Relaxed structures: AlB5N6

The amount of Si in AlB5N6 was varied, by putting it in place of one B atom (site 3 of 5) in cells of 48 and 12 atoms. In each cell the atoms and the lattice relaxed.

AlB5N6 (P3m1), relaxed in WC (Quantum ESPRESSO):
{"group": "P3m1", "cell": {"a": 2.642, "c": 13.166}, "sites": [["Al", "1a", 0, 0, 0.6677], ["B", "1a", 0, 0, 0.0059], ["B", "1a", 0, 0, 0.324], ["B", "1c", "2/3", "1/3", 0.165], ["B", "1c", "2/3", "1/3", 0.4834], ["B", "1c", "2/3", "1/3", 0.8468], ["N", "1a", 0, 0, 0.2053], ["N", "1a", 0, 0, 0.5231], ["N", "1a", 0, 0, 0.8873], ["N", "1c", "2/3", "1/3", 0.0463], ["N", "1c", "2/3", "1/3", 0.3643], ["N", "1c", "2/3", "1/3", 0.7308]]}

AlB5N6 (P3m1), relaxed in MS-B86bl (VASP):
{"group": "P3m1", "cell": {"a": 2.654, "c": 13.212}, "sites": [["Al", "1a", 0, 0, 0.668], ["B", "1a", 0, 0, 0.0058], ["B", "1a", 0, 0, 0.3243], ["B", "1c", "2/3", "1/3", 0.165], ["B", "1c", "2/3", "1/3", 0.4838], ["B", "1c", "2/3", "1/3", 0.8464], ["N", "1a", 0, 0, 0.2054], ["N", "1a", 0, 0, 0.5237], ["N", "1a", 0, 0, 0.8869], ["N", "1c", "2/3", "1/3", 0.0461], ["N", "1c", "2/3", "1/3", 0.3646], ["N", "1c", "2/3", "1/3", 0.7301]]}

Si substituting for B (site 3 of 5) in AlB5N6 (P3m1), 5% Si, spin-polarized, relaxed in r2SCAN (VASP):
{"group": "P3m1", "cell": {"a": 5.325, "c": 13.29}, "sites": [["Al", "1c", "2/3", "1/3", 0.6693], ["Al", "3d", 0.1608, 0.3217, 0.6717], ["B", "1a", 0, 0, 0.1631], ["B", "1a", 0, 0, 0.8524], ["B", "1c", "2/3", "1/3", 0.0051], ["B", "1c", "2/3", "1/3", 0.3218], ["B", "3d", 0.0002, 0.5001, 0.8467], ["B", "3d", 0.0051, 0.5025, 0.4812], ["B", "3d", 0.1676, 0.3352, 0.0059], ["B", "3d", 0.1677, 0.3355, 0.3205], ["B", "3d", 0.5002, 0.0004, 0.1632], ["N", "1a", 0, 0, 0.0464], ["N", "1a", 0, 0, 0.3591], ["N", "1a", 0, 0, 0.7429], ["N", "1c", "2/3", "1/3", 0.2043], ["N", "1c", "2/3", "1/3", 0.5227], ["N", "1c", "2/3", "1/3", 0.8874], ["N", "3d", 0.001, 0.5005, 0.7301], ["N", "3d", 0.1671, 0.3341, 0.2038], ["N", "3d", 0.1679, 0.3357, 0.8894], ["N", "3d", 0.1806, 0.3612, 0.5229], ["N", "3d", 0.5, 0.0001, 0.3622], ["N", "3d", 0.5002, 0.0004, 0.0464], ["Si", "1a", 0, 0, 0.4933]]}

Si substituting for B (site 3 of 5) in AlB5N6 (P3m1), 5% Si, spin-polarized, relaxed in PBEsol (VASP):
{"group": "P3m1", "cell": {"a": 5.314, "c": 13.301}, "sites": [["Al", "1c", "2/3", "1/3", 0.6689], ["Al", "3d", 0.1614, 0.3227, 0.6716], ["B", "1a", 0, 0, 0.1632], ["B", "1a", 0, 0, 0.853], ["B", "1c", "2/3", "1/3", 0.0055], ["B", "1c", "2/3", "1/3", 0.3215], ["B", "3d", 0.0001, 0.5, 0.8475], ["B", "3d", 0.0045, 0.5022, 0.4808], ["B", "3d", 0.1675, 0.3351, 0.0063], ["B", "3d", 0.1679, 0.3358, 0.3201], ["B", "3d", 0.5002, 0.0004, 0.1633], ["N", "1a", 0, 0, 0.0465], ["N", "1a", 0, 0, 0.3579], ["N", "1a", 0, 0, 0.7431], ["N", "1c", "2/3", "1/3", 0.2041], ["N", "1c", "2/3", "1/3", 0.5216], ["N", "1c", "2/3", "1/3", 0.888], ["N", "3d", 0.0007, 0.5004, 0.7315], ["N", "3d", 0.1671, 0.3342, 0.2035], ["N", "3d", 0.1678, 0.3355, 0.8898], ["N", "3d", 0.1811, 0.3621, 0.5223], ["N", "3d", 0.5, 0.0001, 0.3617], ["N", "3d", 0.5002, 0.0004, 0.0465], ["Si", "1a", 0, 0, 0.4919]]}

Si substituting for B (site 3 of 5) in AlB5N6 (P3m1), 5% Si, spin-polarized, relaxed in MS-B86bl (VASP):
{"group": "P3m1", "cell": {"a": 5.345, "c": 13.36}, "sites": [["Al", "1c", "2/3", "1/3", 0.6693], ["Al", "3d", 0.161, 0.322, 0.6718], ["B", "1a", 0, 0, 0.1631], ["B", "1a", 0, 0, 0.8529], ["B", "1c", "2/3", "1/3", 0.0054], ["B", "1c", "2/3", "1/3", 0.3216], ["B", "3d", 0.0001, 0.5, 0.8473], ["B", "3d", 0.0047, 0.5024, 0.4808], ["B", "3d", 0.1676, 0.3352, 0.0061], ["B", "3d", 0.1678, 0.3356, 0.3203], ["B", "3d", 0.5002, 0.0004, 0.1633], ["N", "1a", 0, 0, 0.0463], ["N", "1a", 0, 0, 0.3586], ["N", "1a", 0, 0, 0.7432], ["N", "1c", "2/3", "1/3", 0.2042], ["N", "1c", "2/3", "1/3", 0.522], ["N", "1c", "2/3", "1/3", 0.8877], ["N", "3d", 0.001, 0.5005, 0.7307], ["N", "3d", 0.1671, 0.3342, 0.2036], ["N", "3d", 0.1678, 0.3356, 0.8896], ["N", "3d", 0.1808, 0.3616, 0.5225], ["N", "3d", 0.5, 0.0001, 0.3618], ["N", "3d", 0.5002, 0.0004, 0.0464], ["Si", "1a", 0, 0, 0.4927]]}

Si substituting for B (site 3 of 5) in AlB5N6 (P3m1), 5% Si, spin-polarized, relaxed in HSE06 (VASP):
{"group": "P3m1", "cell": {"a": 5.303, "c": 13.251}, "sites": [["Al", "1c", "2/3", "1/3", 0.6692], ["Al", "3d", 0.161, 0.322, 0.6719], ["B", "1a", 0, 0, 0.1632], ["B", "1a", 0, 0, 0.853], ["B", "1c", "2/3", "1/3", 0.0054], ["B", "1c", "2/3", "1/3", 0.3216], ["B", "3d", 0.0002, 0.5001, 0.8473], ["B", "3d", 0.0048, 0.5024, 0.4809], ["B", "3d", 0.1676, 0.3352, 0.0062], ["B", "3d", 0.1678, 0.3356, 0.3203], ["B", "3d", 0.5002, 0.0004, 0.1633], ["N", "1a", 0, 0, 0.0464], ["N", "1a", 0, 0, 0.3584], ["N", "1a", 0, 0, 0.7432], ["N", "1c", "2/3", "1/3", 0.2041], ["N", "1c", "2/3", "1/3", 0.5219], ["N", "1c", "2/3", "1/3", 0.8877], ["N", "3d", 0.0007, 0.5004, 0.7306], ["N", "3d", 0.1671, 0.3341, 0.2036], ["N", "3d", 0.1679, 0.3357, 0.8897], ["N", "3d", 0.1808, 0.3616, 0.5224], ["N", "3d", 0.5, 0.0001, 0.3618], ["N", "3d", 0.5002, 0.0004, 0.0465], ["Si", "1a", 0, 0, 0.4925]]}

Si substituting for B (site 3 of 5) in AlB5N6 (P3m1), 20% Si, spin-polarized, relaxed in r2SCAN (VASP):
12
Lattice="2.6927 0 0 -1.3464 2.332 0 0 0 13.6983" pbc="T T T"
B 0 0 0.054
N 1.346 0.777 0.595
B 1.346 0.777 2.145
N 0 0 2.686
B 0 0 4.238
N 1.346 0.777 4.778
Si 1.346 0.777 6.608
N 0 0 7.473
Al 0 0 9.34
N 1.346 0.777 10.139
B 1.346 0.777 11.658
N 0 0 12.202

Si substituting for B (site 3 of 5) in AlB5N6 (P3m1), 20% Si, spin-polarized, relaxed in PBEsol (VASP):
12
Lattice="2.6879 0 0 -1.344 2.3278 0 0 0 13.7152" pbc="T T T"
B 0 0 0.059
N 1.344 0.776 0.597
B 1.344 0.776 2.147
N 0 0 2.685
B 0 0 4.237
N 1.344 0.776 4.771
Si 1.344 0.776 6.605
N 0 0 7.475
Al 0 0 9.351
N 1.344 0.776 10.168
B 1.344 0.776 11.685
N 0 0 12.225

Si substituting for B (site 3 of 5) in AlB5N6 (P3m1), 20% Si, spin-polarized, relaxed in WC (Quantum ESPRESSO):
12
Lattice="2.6927 0 0 -1.3464 2.3319 0 0 0 13.7345" pbc="T T T"
B 0 0 0.059
N 1.346 0.777 0.598
B 1.346 0.777 2.148
N 0 0 2.687
B 0 0 4.24
N 1.346 0.777 4.774
Si 1.346 0.777 6.614
N 0 0 7.488
Al 0 0 9.366
N 1.346 0.777 10.185
B 1.346 0.777 11.702
N 0 0 12.244

Si substituting for B (site 3 of 5) in AlB5N6 (P3m1), 20% Si, spin-polarized, relaxed in MS-B86bl (VASP):
12
Lattice="2.702 0 0 -1.351 2.34 0 0 0 13.7693" pbc="T T T"
B 0 0 0.058
N 1.351 0.78 0.599
B 1.351 0.78 2.157
N 0 0 2.698
B 0 0 4.259
N 1.351 0.78 4.796
Si 1.351 0.78 6.634
N 0 0 7.505
Al 0 0 9.387
N 1.351 0.78 10.199
B 1.351 0.78 11.727
N 0 0 12.269
